Computed properties of HfTeSe2S2 (P-1)

This crystal was built from HfTeSe4 (C2/m) by replacing 50% of the Se by S in an ordered pattern.

Structure relaxed by r2SCAN+D3(BJ) in our DFT code. Relaxed separately: the hybrid HSE06+D3(BJ) (our DFT code).

Computing times, on virtual CPUs of a shared AMD EPYC server
Method | k-points | One run
r2SCAN+D3(BJ) (our DFT code) | 4×4×4 | 90 s on 1 CPU
r2SCAN+D3(BJ) (VASP) | 4×4×4 | not given
SCAN (VASP) | 4×4×4 | not given
TASK (GPAW) | 4×4×4 | not given
HSE06+D3(BJ) (our DFT code) | 3×3×3 | 81 s on 2 CPUs
HSE06+D3(BJ) (VASP) | 3×3×2 | not given
One run is the wall time to compute the 12-atom cell from scratch, at fixed geometry with those k-points, plus any analysis of its bands, orbitals and charges, which differs between methods. Semilocal runs correct the energies, forces and stresses of HSE06+D3(BJ) (our DFT code) for a coarse k-mesh, and a single run's time leaves them out.

Spin-orbit coupling is left out of the properties listed below, though the crystal holds Te. The formation energy's elemental references include the S8 molecule. HSE06+D3(BJ) (our DFT code): In tests on layered crystals, this functional made a layer's own lattice about 1% too small, and put the layers about 3% too close. The HSE06+D3(BJ) k-mesh is coarse, which can put its gap about 0.05 eV off.

{"space_group": "P-1 (No. 2)", "abc_angstrom": [7.121, 7.179, 7.52], "angles": [104.39, 106.13, 115.34], "sites": [["Se", "2i", 0.4593, 0.1869, 0.6642], ["S", "2i", 0.4416, 0.2039, 0.1652], ["S", "2i", 0.0418, 0.2698, 0.8242], ["Se", "2i", 0.0248, 0.2871, 0.3251], ["Te", "1e", 0.5, 0.5, 0], ["Te", "1h", 0.5, 0.5, 0.5], ["Hf", "1a", 0, 0, 0], ["Hf", "1b", 0, 0, 0.5]]}

Property | Method and value
Band gap (eV) | r2SCAN+D3(BJ) gives 0.93, HSE06+D3(BJ) gives 1.07
Formation energy (eV/atom) | r2SCAN+D3(BJ) gives −0.844, HSE06+D3(BJ) gives −0.834
Volume per atom (Å³) | r2SCAN+D3(BJ) gives 25.20, HSE06+D3(BJ) gives 23.64

In r2SCAN+D3(BJ) the gap is direct in this ordered cell; the valence edge is mainly Se p and S p. LDA in the program VASP disagrees on the band gap, giving 0.58 eV. Local-orbital LDA in the program GPAW disagrees on the band gap, giving 0.63 eV. The hybrid RS-DDH in our DFT code has no result, as it needs a permittivity, and no sound one was reached.

At 0 K, r2SCAN+D3(BJ) finds a vibration that is very soft or unstable, though r2SCAN+D3(BJ) in the program VASP finds no imaginary vibration at the zone centre. Its r2SCAN+D3(BJ) energy of mixing from HfTeSe4 and HfTeS4 in the C2/m structure is +4 meV/atom.